Magnetic moments of Fe3P2O8 (P21/c)

The starting structure is Materials Project mp-19346.

Method
VASP relaxed the atoms and the lattice in PBE+U, with PBE PAW potentials (O, P, Fe_pv), a 520 eV cutoff, Gaussian smearing of 0.05 eV, U = 5.3 eV on Fe d and 4×5×2 k-points along the computed cell's own vectors. r2SCAN was run once at that geometry, with no U, from the same starting spins. The spins are collinear and spin–orbit coupling is left out, so no moment has an orbital part. An atom's moment is the part within a sphere round it, so the atoms' moments needn't add up to the cell's. In a test, such moments on V to Ni lay typically 0.2 to 0.4 μB from measured ordered moments. In a test, a search of spin orders like the one below ended with antiparallel spins for three in four known antiferromagnets, and with parallel ones for seven in eight ferromagnets.

Computing times, on virtual CPUs of a shared Intel Xeon server
Method | k-points | Work | Runs | Total CPU time
PBE+U (VASP) | 4×5×2 | 1 cell of 26 atoms, relaxed | 7 | 8.6 h
r2SCAN (VASP) | 4×5×2 | 1 cell of 26 atoms, fixed geometry | 1 | 1.8 h
A total includes any relaxation, mostly from another method's geometry, and further runs for band edges, spin states, other properties or references, whose cells and meshes can differ.

The PBE+U formation energy is against the pure elements, each relaxed by the same method but with no U on Fe. It includes the fitted corrections of Wang et al. (2021) that the Materials Project uses: −0.687 eV for each O and −2.256 eV for each Fe. In a test on known compounds, such values lay typically 0.05 eV per atom from measured enthalpies, and over 0.18 in one case of ten. It doesn't show whether the crystal is stable against other compounds.

Results
Net spin moment of the 26-atom cell: PBE+U gives 0.00 μB, r2SCAN gives 0.01 μB
Formation energy: PBE+U gives −2.306 eV/atom
Volume: PBE+U gives 12.11 Å³ per atom

In PBE+U the state given has antiparallel spins that cancel, and a gap at the computed k-points. Its spins started with sizes of 5 μB on Fe. The crystal was first relaxed from a start with parallel spins, and two other patterns of signs were then tried at that geometry. The lower lay 7 meV per atom of Fe below the first state, so it was relaxed in its turn and is the one given. The first had parallel spins, with a net moment of 24.00 μB for this cell. So small a difference leaves the true order open. The relaxation kept the symmetry of the atoms and their starting spins. Any distortions of under 0.02 Å were then averaged out.

Structure
The crystal is monoclinic (P21/c). Its 26-atom cell in extended XYZ format, in Å:
26
Lattice="6.1208 0 0.0253 0 4.8622 0 -0.1283 0 10.5809" pbc="T T T"
O 4.502 0.879 5.686
O 1.426 3.31 10.211
O 1.49 3.984 4.92
O 4.567 1.552 0.395
O 1.706 1.212 1.118
O 4.351 3.643 4.198
O 4.287 3.65 9.489
O 1.642 1.219 6.408
O 3.123 1.395 8.885
O 2.806 3.826 7.012
O 5.63 0.843 3.366
O 0.426 3.274 1.949
O 0.362 4.019 7.24
O 5.566 1.588 8.657
O 3.187 1.036 3.594
O 2.87 3.467 1.721
P 4.394 2.108 9.529
P 1.535 4.539 6.367
P 1.599 2.754 1.077
P 4.458 0.323 4.239
Fe 4.588 4.791 7.607
Fe 1.34 2.359 8.29
Fe 1.404 0.072 2.999
Fe 4.652 2.503 2.317
Fe 3.06 0 0.013
Fe 2.996 2.431 5.303

Spin moments in μB, in the same order of atoms:
PBE+U: −0.01 0.01 −0.01 0.01 0.04 −0.04 0.04 −0.04 0.01 −0.01 0.00 0.00 0.00 0.00 −0.01 0.01 0.00 0.00 0.00 0.00 3.76 −3.76 3.76 −3.76 3.75 −3.75
r2SCAN: 0.01 −0.01 0.01 −0.01 −0.06 0.06 −0.06 0.06 −0.01 0.01 −0.01 0.01 −0.01 0.01 0.01 −0.01 0.00 0.00 0.00 0.00 −3.66 3.66 −3.66 3.66 −3.64 3.64